Relaxed structures: PbZn4Te5

In PbZn4Te5, every Te atom was replaced by S or Se. Each began in the structure of PbZn4Te5, and the atoms and the lattice relaxed within its symmetry.

PbZn4Te5 (I-4m2), unstable to distortion according to a learned potential, relaxed in PBEsol (Quantum ESPRESSO):
{"group": "I-4m2", "cell": {"a": 4.356, "c": 32.602}, "sites": [["Pb", "2b", 0, 0, 0.5], ["Te", "2c", 0, 0.5, 0.25], ["Te", "4f", 0, 0.5, 0.0674], ["Te", "4f", 0, 0.5, 0.6586], ["Zn", "4e", 0, 0, 0.1128], ["Zn", "4e", 0, 0, 0.2957]]}

PbZn4Te5 (I-4m2), unstable to distortion according to a learned potential, relaxed in MS0 (VASP):
{"group": "I-4m2", "cell": {"a": 4.375, "c": 32.812}, "sites": [["Pb", "2b", 0, 0, 0.5], ["Te", "2c", 0, 0.5, 0.25], ["Te", "4f", 0, 0.5, 0.0673], ["Te", "4f", 0, 0.5, 0.6584], ["Zn", "4e", 0, 0, 0.1125], ["Zn", "4e", 0, 0, 0.2958]]}

PbZn4S5 (I-4m2), unstable to distortion according to a learned potential, relaxed in r2SCAN (VASP):
{"group": "I-4m2", "cell": {"a": 3.892, "c": 29.12}, "sites": [["Pb", "2b", 0, 0, 0.5], ["S", "2c", 0, 0.5, 0.25], ["S", "4f", 0, 0.5, 0.0701], ["S", "4f", 0, 0.5, 0.6599], ["Zn", "4e", 0, 0, 0.1147], ["Zn", "4e", 0, 0, 0.2951]]}

PbZn4S5 (I-4m2), unstable to distortion according to a learned potential, relaxed in PBEsol (Quantum ESPRESSO):
{"group": "I-4m2", "cell": {"a": 3.864, "c": 28.903}, "sites": [["Pb", "2b", 0, 0, 0.5], ["S", "2c", 0, 0.5, 0.25], ["S", "4f", 0, 0.5, 0.0699], ["S", "4f", 0, 0.5, 0.6598], ["Zn", "4e", 0, 0, 0.1146], ["Zn", "4e", 0, 0, 0.2951]]}

PbZn4S5 (I-4m2), unstable to distortion according to a learned potential, relaxed in MS0 (VASP):
{"group": "I-4m2", "cell": {"a": 3.922, "c": 28.959}, "sites": [["Pb", "2b", 0, 0, 0.5], ["S", "2c", 0, 0.5, 0.25], ["S", "4f", 0, 0.5, 0.0701], ["S", "4f", 0, 0.5, 0.6601], ["Zn", "4e", 0, 0, 0.1151], ["Zn", "4e", 0, 0, 0.2949]]}

PbZn4Se5 (I-4m2), unstable to distortion according to a learned potential, relaxed in PBEsol (Quantum ESPRESSO):
{"group": "I-4m2", "cell": {"a": 4.058, "c": 30.288}, "sites": [["Pb", "2b", 0, 0, 0.5], ["Se", "2c", 0, 0.5, 0.25], ["Se", "4f", 0, 0.5, 0.0687], ["Se", "4f", 0, 0.5, 0.6592], ["Zn", "4e", 0, 0, 0.1138], ["Zn", "4e", 0, 0, 0.2954]]}

PbZn4Se5 (I-4m2), unstable to distortion according to a learned potential, relaxed in MS0 (VASP):
{"group": "I-4m2", "cell": {"a": 4.086, "c": 30.55}, "sites": [["Pb", "2b", 0, 0, 0.5], ["Se", "2c", 0, 0.5, 0.25], ["Se", "4f", 0, 0.5, 0.0686], ["Se", "4f", 0, 0.5, 0.6591], ["Zn", "4e", 0, 0, 0.1137], ["Zn", "4e", 0, 0, 0.2956]]}
